LaZn2P2 (I4/mmm)

LaZn2P2 was modelled from LaCu2P2 (I4/mmm) by replacing Cu by Zn.

r2SCAN: meta-GGA DFT (our DFT code), gave the structure
HSE06: hybrid DFT (our DFT code), relaxed for itself

Computing times, on virtual CPUs of a shared AMD EPYC server
Method | k-points | One run
r2SCAN (our DFT code) | 9×9×9 | 23 s on 1 CPU
MS-B86bl (VASP) | 9×9×9 | not given
HSE06 (our DFT code) | 7×7×7 | 40 s on 2 CPUs
HSEsol (our DFT code) | 7×7×7 | 42 s on 2 CPUs
One run is the wall time to compute the 5-atom cell from scratch, at fixed geometry with those k-points, plus any analysis of its bands, orbitals and charges, which differs between methods.

The formation energy's elemental references include orthorhombic P. The plasma energy is the unscreened one, from the bands' slopes on the Fermi surface, which was sampled on a fine grid of its own, and not on the k-mesh. It is not the plasmon's energy, which is shifted by transitions between bands. Among metals that have been measured, Drude fits to optical data mostly come within 10% of such values for simple and noble metals. They are up to about 40% lower for transition metals and their compounds, and lower still for strongly correlated ones. The mean over directions is a root mean square. The resistivity is only the part that phonons cause in a perfect, ordered crystal, by the Boltzmann equation with harmonic phonons and no thermal expansion. In tests, half of 74 compounds measured 1.1 to 2 times r2SCAN's value, or 1.2 to 2.1 times PBEsol's, in part from their defects. A quarter measured more, carbides often several times as much, and a few about a third less than was computed. The mean over directions is the inverse of the mean conductivity, and is near a polycrystal's value. HSE06 tends to make a metal's bands too wide and its moments too large, so a GGA is often nearer to measurement.

Formation energy (eV/atom): r2SCAN gives −0.759, HSE06 gives −0.746
Volume per atom (Å³): r2SCAN gives 18.81, HSE06 gives 18.85
Resistivity from phonons at 300 K (mean over directions), in μΩ cm: r2SCAN gives 41.8
Drude plasma energy (mean over directions), in eV: r2SCAN gives 3.27

It has no band gap in r2SCAN. It has none in HSE06 or HSEsol either.

At 0 K, r2SCAN finds no imaginary vibration in a supercell of 320 atoms.

The crystal is tetragonal (I4/mmm). Its primitive cell in fractional coordinates:
a, b, c = 3.852, 3.852, 6.898 Å; α, β, γ = 106.21°, 73.79°, 90°
P 0.372 0.628 0.256
P 0.628 0.372 0.744
Zn 0.75 0.75 0.5
Zn 0.25 0.25 0.5
La 0 0 0